Relaxed structures: SnSe2

In SnSe2, a fraction x of the Sn atoms was replaced by Hf. Every composition used one cell of 12 atoms with 4 of these sites, and the atoms and the lattice relaxed.

Hf3SnSe8 (P-3m1), relaxed in PBE+D3(BJ):
{"group": "P-3m1", "cell": {"a": 7.536, "c": 6.061}, "sites": [["Hf", "3e", 0, 0.5, 0], ["Se", "2d", "1/3", "2/3", 0.26], ["Se", "6i", 0.1705, 0.341, 0.7383], ["Sn", "1a", 0, 0, 0]]}
